Crystal record: Cu2TaNbO6 (R32)

Cu2TaNbO6 was modelled from LiNbO3 (R-3c) by replacing Li by Cu, then making a 2 + 2 superlattice of Nb and Ta (0001) planes.

Method
LDA: plane-wave DFT (VASP), gave the structure
MACE-MPA-0: machine-learned potential, relaxed for itself

Computing times, on virtual CPUs of a shared server
Method | k-points | One run
LDA (VASP) | 5×5×5 | 4 min on 2 CPUs
MACE-MPA-0 | n/a | 1.2 s on 1 CPU
One run is the wall time to compute the 20-atom cell from scratch, at fixed geometry with those k-points, plus any analysis of its bands, orbitals and charges, which differs between methods.

Properties
Band gap (eV): LDA gives 0.53
Formation energy (eV/atom): LDA gives −2.311, MACE-MPA-0 gives −2.046
Volume per atom (Å³): LDA gives 10.69, MACE-MPA-0 gives 11.47
Harmonic-mean electron mass (m_e): LDA gives 0.556

In LDA the gap is indirect; the valence edge is mainly Cu d; the conduction edge is mainly Nb d and Ta d.

Stability
At 0 K, MACE-MPA-0 finds it unstable, with imaginary vibration at the zone centre (down to 44i cm⁻¹).

Structure
The crystal is trigonal (R32). Its primitive cell in fractional coordinates:
a, b, c = 5.114, 5.114, 9.889 Å; α, β, γ = 90°, 104.99°, 120°
Cu 0.2519 0.126 0.3779
Cu 0.2481 0.624 0.8721
Cu 0.75 0.375 0.125
Cu 0.75 0.875 0.625
O 0.1286 0.375 0.125
O 0.1272 0.875 0.625
O 0.75 0.7536 0.125
O 0.75 0.2522 0.625
O 0.872 0.125 0.3747
O 0.8723 0.625 0.8753
O 0.6277 0.5027 0.3747
O 0.628 0.003 0.8753
O 0.2497 0.747 0.3747
O 0.2503 0.2473 0.8753
O 0.3714 0.9964 0.125
O 0.3728 0.4978 0.625
Ta 0 0 0
Ta 0.5 0.75 0.25
Nb 0 0.5 0.5
Nb 0.5 0.25 0.75

Ta has 6 O at 1.99 Å; Nb has 6 O at 1.99 Å; Cu has 3 O at 1.93 to 1.94 Å.